Relaxed structures: PtSn

In PtSn, one Sn atom in 16 was replaced by V or Cr. All runs used one cell of 32 atoms, in which the atoms and the lattice relaxed.

V substituting for Sn in PtSn (P63/mmc), 1 in 16, spin-polarized, relaxed in r2SCAN (doubtful: the run may have ended in a false, metastable or unconverged electronic or spin state):
{"group": "P-6m2", "cell": {"a": 8.25, "c": 10.941}, "sites": [["Pt", "2h", "1/3", "2/3", 0.126], ["Pt", "2h", "1/3", "2/3", 0.3737], ["Pt", "6n", 0.3312, 0.1656, 0.1224], ["Pt", "6n", 0.3324, 0.1662, 0.3747], ["Sn", "1b", 0, 0, 0.5], ["Sn", "2i", "2/3", "1/3", 0.2527], ["Sn", "3j", 0.0018, 0.5009, 0], ["Sn", "3k", 0.0011, 0.5005, 0.5], ["Sn", "6n", 0.1644, 0.3288, 0.2463], ["V", "1a", 0, 0, 0]]}

V substituting for Sn in PtSn (P63/mmc), 1 in 16, spin-polarized, relaxed in PBEsol:
{"group": "P-6m2", "cell": {"a": 8.221, "c": 10.865}, "sites": [["Pt", "2h", "1/3", "2/3", 0.126], ["Pt", "2h", "1/3", "2/3", 0.3739], ["Pt", "6n", 0.3259, 0.1629, 0.1218], ["Pt", "6n", 0.3331, 0.1666, 0.3745], ["Sn", "1b", 0, 0, 0.5], ["Sn", "2i", "2/3", "1/3", 0.2496], ["Sn", "3j", 0.0014, 0.5007, 0], ["Sn", "3k", 0.0002, 0.5001, 0.5], ["Sn", "6n", 0.1648, 0.3296, 0.2474], ["V", "1a", 0, 0, 0]]}

V substituting for Sn in PtSn (P63/mmc), 1 in 16, spin-polarized, relaxed in r2SCAN+rVV10 (doubtful: the run may have ended in a false, metastable or unconverged electronic or spin state):
{"group": "P-6m2", "cell": {"a": 8.213, "c": 10.908}, "sites": [["Pt", "2h", "1/3", "2/3", 0.126], ["Pt", "2h", "1/3", "2/3", 0.3738], ["Pt", "6n", 0.331, 0.1655, 0.1224], ["Pt", "6n", 0.3324, 0.1662, 0.3747], ["Sn", "1b", 0, 0, 0.5], ["Sn", "2i", "2/3", "1/3", 0.2524], ["Sn", "3j", 0.0018, 0.5009, 0], ["Sn", "3k", 0.001, 0.5005, 0.5], ["Sn", "6n", 0.1645, 0.3289, 0.2465], ["V", "1a", 0, 0, 0]]}

Cr substituting for Sn in PtSn (P63/mmc), 1 in 16, spin-polarized, relaxed in r2SCAN:
{"group": "P-6m2", "cell": {"a": 8.246, "c": 10.957}, "sites": [["Cr", "1a", 0, 0, 0], ["Pt", "2h", "1/3", "2/3", 0.1259], ["Pt", "2h", "1/3", "2/3", 0.3739], ["Pt", "6n", 0.3323, 0.1661, 0.375], ["Pt", "6n", 0.3353, 0.1677, 0.1235], ["Sn", "1b", 0, 0, 0.5], ["Sn", "2i", "2/3", "1/3", 0.2518], ["Sn", "3j", 0.0017, 0.5008, 0], ["Sn", "3k", 0.0014, 0.5007, 0.5], ["Sn", "6n", 0.1644, 0.3288, 0.2455]]}

Cr substituting for Sn in PtSn (P63/mmc), 1 in 16, spin-polarized, relaxed in PBEsol:
{"group": "P-6m2", "cell": {"a": 8.213, "c": 10.882}, "sites": [["Cr", "1a", 0, 0, 0], ["Pt", "2h", "1/3", "2/3", 0.126], ["Pt", "2h", "1/3", "2/3", 0.374], ["Pt", "6n", 0.3313, 0.1656, 0.1229], ["Pt", "6n", 0.3329, 0.1664, 0.3748], ["Sn", "1b", 0, 0, 0.5], ["Sn", "2i", "2/3", "1/3", 0.2494], ["Sn", "3j", 0.0015, 0.5007, 0], ["Sn", "3k", 0.0009, 0.5005, 0.5], ["Sn", "6n", 0.1646, 0.3292, 0.2463]]}

Cr substituting for Sn in PtSn (P63/mmc), 1 in 16, spin-polarized, relaxed in r2SCAN+rVV10:
{"group": "P-6m2", "cell": {"a": 8.209, "c": 10.922}, "sites": [["Cr", "1a", 0, 0, 0], ["Pt", "2h", "1/3", "2/3", 0.1259], ["Pt", "2h", "1/3", "2/3", 0.3739], ["Pt", "6n", 0.3324, 0.1662, 0.375], ["Pt", "6n", 0.3349, 0.1674, 0.1235], ["Sn", "1b", 0, 0, 0.5], ["Sn", "2i", "2/3", "1/3", 0.2514], ["Sn", "3j", 0.0017, 0.5008, 0], ["Sn", "3k", 0.0013, 0.5007, 0.5], ["Sn", "6n", 0.1645, 0.329, 0.2457]]}
